Relaxed structures: TiAg

In TiAg, every Ti atom was replaced by Al or Zr. Each began in the structure of TiAg, and the atoms and the lattice relaxed within its symmetry.

AlAg (P4/nmm), relaxed in PBEsol (VASP):
{"group": "P4/nmm", "origin": 2, "cell": {"a": 2.859, "c": 7.949}, "sites": [["Ag", "2c", 0.25, 0.25, 0.3657], ["Al", "2c", 0.25, 0.25, 0.8751]]}

AlAg (P4/nmm), relaxed in PBE (Quantum ESPRESSO):
{"group": "P4/nmm", "origin": 2, "cell": {"a": 2.89, "c": 8.155}, "sites": [["Ag", "2c", 0.25, 0.25, 0.3633], ["Al", "2c", 0.25, 0.25, 0.8782]]}

AlAg (P4/nmm), held on the lattice of TiAg, relaxed in PBEsol (VASP):
{"group": "P4/nmm", "origin": 2, "cell": {"a": 2.873, "c": 8.031}, "sites": [["Ag", "2c", 0.25, 0.25, 0.3658], ["Al", "2c", 0.25, 0.25, 0.8748]]}

AlAg (P4/nmm), held on the lattice of TiAg, relaxed in PBE (Quantum ESPRESSO):
{"group": "P4/nmm", "origin": 2, "cell": {"a": 2.923, "c": 8.197}, "sites": [["Ag", "2c", 0.25, 0.25, 0.3633], ["Al", "2c", 0.25, 0.25, 0.8778]]}
